Computed properties of SnBiSbTe4 (I-4m2)

The starting structure is that of GeSb2Te4 (I-4m2), with half of the Sb replaced by Bi and Ge replaced by Sn in one ordered arrangement.

How was it computed?
PBE: plane-wave DFT (GPAW), gave the structure
PET-OMAD-S: machine-learned potential, relaxed for itself

Computing times, on virtual CPUs of a shared server
Method | k-points | One run
PBE (GPAW) | 5×5×5 | 4.4 min on 2 CPUs
SCAN (VASP) | 5×5×5 | not given
PET-OMAD-S | n/a | under 1 s on 1 CPU
One run is the wall time to compute the 7-atom cell from scratch, at fixed geometry with those k-points, plus any analysis of its bands, orbitals and charges, which differs between methods.

A machine-learned potential finds that this structure, once disturbed, distorts and gains at least 25 meV per atom.

Where are the atoms?
data_SnBiSbTe4
_symmetry_space_group_name_H-M 'I-4m2'
_symmetry_Int_Tables_number 119
_cell_length_a 6.274
_cell_length_b 6.274
_cell_length_c 12.418
_cell_angle_alpha 90
_cell_angle_beta 90
_cell_angle_gamma 90
loop_
_atom_site_label
_atom_site_fract_x
_atom_site_fract_y
_atom_site_fract_z
Sn1 0 0 0
Sb1 0 0 0.5
Te1 0 0.5 0.0056
Te2 0 0 0.2545
Bi1 0.5 0 0.25

Sn has 6 Te at 3.14 to 3.16 Å; Bi has 6 Te at 3.14 to 3.17 Å; Sb has 6 Te at 3.05 to 3.14 Å.

What is known of its stability?
At 0 K, PET-OMAD-S finds it unstable, with imaginary vibration at the zone centre (down to 56i cm⁻¹).

What does the calculation predict?
Formation energy (eV/atom): PBE gives −0.097, PET-OMAD-S gives −0.102
Volume per atom (Å³): PBE gives 34.92, PET-OMAD-S gives 32.95

It has no band gap in PBE.

What has been measured?
A sample of this composition has been made, with a cell that fits R-3m (Gurbanov et al., 2021).